Relaxed structures: Pt4Pd3Si

Shear strain was applied to Pt4Pd3Si between [110] and [001]. The strain is the decrease of the right angle between them, in hundredths of a radian. Indices refer to the conventional cell of the ordered crystal (I4/mmm). Only the atoms relaxed in the strained cells.

Pt4Pd3Si (I4/mmm), relaxed in HSEsol:
{"group": "I4/mmm", "cell": {"a": 3.89, "c": 15.056}, "sites": [["Pd", "2a", 0, 0, 0], ["Pd", "4e", 0, 0, 0.2485], ["Pt", "8g", 0, 0.5, 0.1181], ["Si", "2b", 0, 0, 0.5]]}

Pt4Pd3Si (I4/mmm), +1.12% shear strain between [110] and [001], relaxed in r2SCAN:
{"group": "C2/m", "cell": {"a": 5.582, "b": 5.582, "c": 8.024, "beta": 109.71}, "sites": [["Pd", "2a", 0, 0, 0], ["Pd", "4i", 0.2477, 0, 0.4958], ["Pt", "8j", 0.1319, 0.2506, 0.7644], ["Si", "2b", 0, 0.5, 0]]}

Pt4Pd3Si (I4/mmm), +1.12% shear strain between [110] and [001], relaxed in PBEsol:
{"group": "C2/m", "cell": {"a": 5.544, "b": 5.544, "c": 7.99, "beta": 109.65}, "sites": [["Pd", "2a", 0, 0, 0], ["Pd", "4i", 0.2478, 0, 0.4961], ["Pt", "8j", 0.1311, 0.2505, 0.7628], ["Si", "2b", 0, 0.5, 0]]}

Pt4Pd3Si (I4/mmm), +1.12% shear strain between [110] and [001], relaxed in HSEsol:
{"group": "C2/m", "cell": {"a": 5.501, "b": 5.501, "c": 7.986, "beta": 109.51}, "sites": [["Pd", "2a", 0, 0, 0], ["Pd", "4i", 0.2484, 0, 0.497], ["Pt", "8j", 0.1314, 0.2506, 0.7638], ["Si", "2b", 0, 0.5, 0]]}

Pt4Pd3Si (I4/mmm), +2.25% shear strain between [110] and [001], relaxed in r2SCAN:
{"group": "C2/m", "cell": {"a": 5.582, "b": 5.582, "c": 7.995, "beta": 109.14}, "sites": [["Pd", "2a", 0, 0, 0], ["Pd", "4i", 0.2475, 0, 0.4959], ["Pt", "8j", 0.1316, 0.2512, 0.7644], ["Si", "2b", 0, 0.5, 0]]}

Pt4Pd3Si (I4/mmm), +2.25% shear strain between [110] and [001], relaxed in PBEsol:
{"group": "C2/m", "cell": {"a": 5.544, "b": 5.544, "c": 7.961, "beta": 109.08}, "sites": [["Pd", "2a", 0, 0, 0], ["Pd", "4i", 0.2476, 0, 0.4962], ["Pt", "8j", 0.1308, 0.2511, 0.7627], ["Si", "2b", 0, 0.5, 0]]}

Pt4Pd3Si (I4/mmm), +2.25% shear strain between [110] and [001], relaxed in HSEsol:
{"group": "C2/m", "cell": {"a": 5.502, "b": 5.501, "c": 7.957, "beta": 108.93}, "sites": [["Pd", "2a", 0, 0, 0], ["Pd", "4i", 0.2483, 0, 0.497], ["Pt", "8j", 0.1308, 0.2511, 0.7637], ["Si", "2b", 0, 0.5, 0]]}

Pt4Pd3Si (I4/mmm), +3.38% shear strain between [110] and [001], relaxed in r2SCAN:
{"group": "C2/m", "cell": {"a": 5.582, "b": 5.582, "c": 7.966, "beta": 108.56}, "sites": [["Pd", "2a", 0, 0, 0], ["Pd", "4i", 0.2473, 0, 0.496], ["Pt", "8j", 0.1313, 0.2518, 0.7643], ["Si", "2b", 0, 0.5, 0]]}

Pt4Pd3Si (I4/mmm), +3.38% shear strain between [110] and [001], relaxed in PBEsol:
{"group": "C2/m", "cell": {"a": 5.544, "b": 5.544, "c": 7.932, "beta": 108.51}, "sites": [["Pd", "2a", 0, 0, 0], ["Pd", "4i", 0.2474, 0, 0.4963], ["Pt", "8j", 0.1304, 0.2516, 0.7627], ["Si", "2b", 0, 0.5, 0]]}

Pt4Pd3Si (I4/mmm), +3.38% shear strain between [110] and [001], relaxed in HSEsol:
{"group": "C2/m", "cell": {"a": 5.502, "b": 5.501, "c": 7.928, "beta": 108.36}, "sites": [["Pd", "2a", 0, 0, 0], ["Pd", "4i", 0.2482, 0, 0.4971], ["Pt", "8j", 0.1302, 0.2517, 0.7636], ["Si", "2b", 0, 0.5, 0]]}

Pt4Pd3Si (I4/mmm), +3.38% shear strain between [110] and [001], relaxed in HSE06:
{"group": "C2/m", "cell": {"a": 5.548, "b": 5.547, "c": 7.995, "beta": 108.35}, "sites": [["Pd", "2a", 0, 0, 0], ["Pd", "4i", 0.2482, 0, 0.4971], ["Pt", "8j", 0.1304, 0.2519, 0.7646], ["Si", "2b", 0, 0.5, 0]]}
